Relaxed structures: Hf2ZrCN2

In Hf2ZrCN2, one C atom in 4 was replaced by B, S or Cl. All runs used one cell of 24 atoms, in which the atoms and the lattice relaxed.

B substituting for C in Hf2ZrCN2 (P3m1), 1 in 4, relaxed in PBEsol (VASP):
{"group": "P3m1", "cell": {"a": 6.47, "c": 7.9}, "sites": [["B", "1a", 0, 0, 0.8359], ["C", "3d", 0.5001, 0.0002, 0.8383], ["Hf", "1a", 0, 0, 0.3336], ["Hf", "1b", "1/3", "2/3", 0.9969], ["Hf", "3d", 0, 0.5, 0.3335], ["Hf", "3d", 0.3363, 0.1682, 0.9998], ["N", "1b", "1/3", "2/3", 0.4861], ["N", "1c", "2/3", "1/3", 0.1748], ["N", "3d", 0.1674, 0.3348, 0.1742], ["N", "3d", 0.3339, 0.167, 0.4878], ["Zr", "1c", "2/3", "1/3", 0.6699], ["Zr", "3d", 0.1682, 0.3363, 0.6673]]}

S substituting for C in Hf2ZrCN2 (P3m1), 1 in 4, relaxed in PBEsol (VASP):
{"group": "P3m1", "cell": {"a": 6.514, "c": 7.946}, "sites": [["C", "3d", 0.5004, 0.0008, 0.8394], ["Hf", "1a", 0, 0, 0.3341], ["Hf", "1b", "1/3", "2/3", 0.998], ["Hf", "3d", 0.0013, 0.5007, 0.3341], ["Hf", "3d", 0.3548, 0.1774, 0.0089], ["N", "1b", "1/3", "2/3", 0.4809], ["N", "1c", "2/3", "1/3", 0.1789], ["N", "3d", 0.1656, 0.3312, 0.1727], ["N", "3d", 0.3317, 0.1659, 0.488], ["S", "1a", 0, 0, 0.8352], ["Zr", "1c", "2/3", "1/3", 0.6693], ["Zr", "3d", 0.1784, 0.3567, 0.6581]]}

Cl substituting for C in Hf2ZrCN2 (P3m1), 1 in 4, relaxed in PBEsol (VASP):
{"group": "P3m1", "cell": {"a": 6.511, "c": 7.948}, "sites": [["C", "3d", 0.5001, 0.0002, 0.8389], ["Cl", "1a", 0, 0, 0.8379], ["Hf", "1a", 0, 0, 0.333], ["Hf", "1b", "1/3", "2/3", 0.997], ["Hf", "3d", 0.0001, 0.5, 0.3337], ["Hf", "3d", 0.3614, 0.1807, 0.0116], ["N", "1b", "1/3", "2/3", 0.4805], ["N", "1c", "2/3", "1/3", 0.1805], ["N", "3d", 0.1649, 0.3299, 0.1718], ["N", "3d", 0.3304, 0.1652, 0.4885], ["Zr", "1c", "2/3", "1/3", 0.6706], ["Zr", "3d", 0.1802, 0.3604, 0.6556]]}
